NiAsP4 (Pna21)

The starting structure is that of LiP5 (Pna21), with Li replaced by Ni, and the P on one of its sites replaced by As.

VASP relaxed the atoms and the lattice in PBE, with PBE PAW potentials (P, Ni_pv, As), a 520 eV cutoff, Gaussian smearing of 0.1 eV and 3×4×4 k-points along the computed cell's own vectors. The spins are collinear and spin–orbit coupling is left out, so no moment has an orbital part. An atom's moment is the part within a sphere round it, so the atoms' moments needn't add up to the cell's.

Computing times, on virtual CPUs of a shared server
Method | k-points | Work | Runs | Total CPU time
PBE (VASP) | 3×4×4 | 1 cell of 24 atoms, relaxed | 10 | 4.3 h
A total includes any relaxation, mostly from another method's geometry, and further runs for band edges, spin states, other properties or references, whose cells and meshes can differ.

The PBE formation energy is against the pure elements, each relaxed by the same method, and has no fitted corrections. In a test on known compounds, such values lay typically 0.05 eV per atom from measured enthalpies, and over 0.18 in one case of ten. It doesn't show whether the crystal is stable against other compounds.

The crystal is orthorhombic (Pna21). Its 24-atom cell in JSON:
{"lattice_angstrom": [[9.9263, 0.0, 0.0], [0.0, 6.0908, 0.0], [0.0, 0.0, 6.7885]], "species": ["P", "P", "P", "P", "P", "P", "P", "P", "P", "P", "P", "P", "P", "P", "P", "P", "Ni", "Ni", "Ni", "Ni", "As", "As", "As", "As"], "fractional": [[0.9072, 0.9395, 0.4169], [0.0928, 0.0605, 0.9169], [0.4072, 0.5605, 0.4169], [0.5928, 0.4395, 0.9169], [0.897, 0.89, 0.9188], [0.103, 0.11, 0.4188], [0.397, 0.61, 0.9188], [0.603, 0.39, 0.4188], [0.1933, 0.8956, 0.167], [0.8067, 0.1044, 0.667], [0.6933, 0.6044, 0.167], [0.3067, 0.3956, 0.667], [0.0886, 0.5694, 0.2179], [0.9114, 0.4306, 0.7179], [0.5886, 0.9306, 0.2179], [0.4114, 0.0694, 0.7179], [0.9006, 0.5425, 0.0363], [0.0994, 0.4575, 0.5363], [0.4006, 0.9575, 0.0363], [0.5994, 0.0425, 0.5363], [0.3013, 0.3656, 0.1521], [0.6987, 0.6344, 0.6521], [0.8013, 0.1344, 0.1521], [0.1987, 0.8656, 0.6521]]}

Spin moments in μB, in the same order of atoms:
PBE: 0.00 0.00 0.00 0.00 0.00 0.00 0.00 0.00 0.00 0.00 0.00 0.00 0.00 0.00 0.00 0.00 0.00 0.00 0.00 0.00 0.00 0.00 0.00 0.00

Net spin moment of the 24-atom cell: PBE gives 0.00 μB
Formation energy: PBE gives −0.032 eV/atom
Volume: PBE gives 17.10 Å³ per atom

In PBE the state given has no atom with a moment of 0.1 μB or more, and no gap or one of under 0.1 eV. Its spins started with sizes of 1.5 μB on Ni. The crystal was first relaxed from a start with parallel spins, and two other patterns of signs were then tried at that geometry. Both ended with much the same moments as the first. An order that wasn't tried may lie lower. The relaxation kept the symmetry of the atoms and their starting spins. Any distortions of under 0.02 Å were then averaged out.